Computed properties of K2NaLi3Ni2O4 (C222)

K2NaLi3Ni2O4 was derived from KNa2NiO2 (I4/mmm) by replacing 75% of the Na by Li in an ordered pattern.

Structure relaxed by PBEsol in our DFT code. Also run on that structure: LDA+U (VASP; U = 6.2 eV on Ni d). Relaxed separately: the machine-learned potential PET-OMat-S.

Computing times, on virtual CPUs of a shared AMD EPYC server
Method | k-points | One run
PBEsol (our DFT code) | 6×6×5 | 77 s on 1 CPU
LDA+U (VASP) | 6×6×5 | not given
r2SCAN (VASP) | 6×6×5 | not given
HSE06 (our DFT code) | 6×6×5 | 99 s on 8 CPUs
HISS (our DFT code) | 6×6×5 | 99 s on 8 CPUs
PET-OMat-S | n/a | under 1 s on 1 CPU
One run is the wall time to compute the 12-atom cell from scratch, at fixed geometry with those k-points, plus any analysis of its bands, orbitals and charges, which differs between methods.

A machine-learned potential finds that this structure, once disturbed, distorts and gains at least 27 meV per atom. The density of states is a broadened average over interpolated bands, and can be 20% or more from the value at the Fermi level itself. Bulk K2NaLi3Ni2O4 was computed with parallel spins. At its relaxed geometry under PBEsol, the lower of two antiparallel starts ends about 20 meV per magnetic atom higher, and no other order was tried. A review of the runs doubts the density of states, as the average over energy may be far from the value at the Fermi level itself, and can even change the other way.

The crystal is orthorhombic, C222 (No. 21), with a = 5.946 Å, b = 9.156 Å, c = 5.949 Å. Its sites are O 8l (0.235, 0.059, 0.264); Na 2b (0, 1/2, 0); Li 2d (0, 0, 1/2), 2c (0, 1/2, 1/2), 2a (0, 0, 0); K 4k (1/4, 1/4, 0.744); Ni 4k (1/4, 1/4, 0.255).

At 0 K, PBEsol finds it unstable, with imaginary vibration at the zone centre (down to 41i cm⁻¹).

Property | Method and value
Band gap (eV) | PBEsol gives 0.00, LDA+U gives 2.06
Formation energy (eV/atom) | PBEsol gives −1.182
Spin moment per atom (μB) | PBEsol gives 0.17, LDA+U gives 0.17
Volume per atom (Å³) | PBEsol gives 13.49, PET-OMat-S gives 14.23
Density of states within 0.4 eV of E_F (states/eV per atom) | PBEsol gives 0.44

It has no band gap in PBEsol, and the states at the Fermi level are mainly Ni d and O p. PBEsol+DMFT in the program w2dynamics has no result, as its self-consistent loop didn't settle.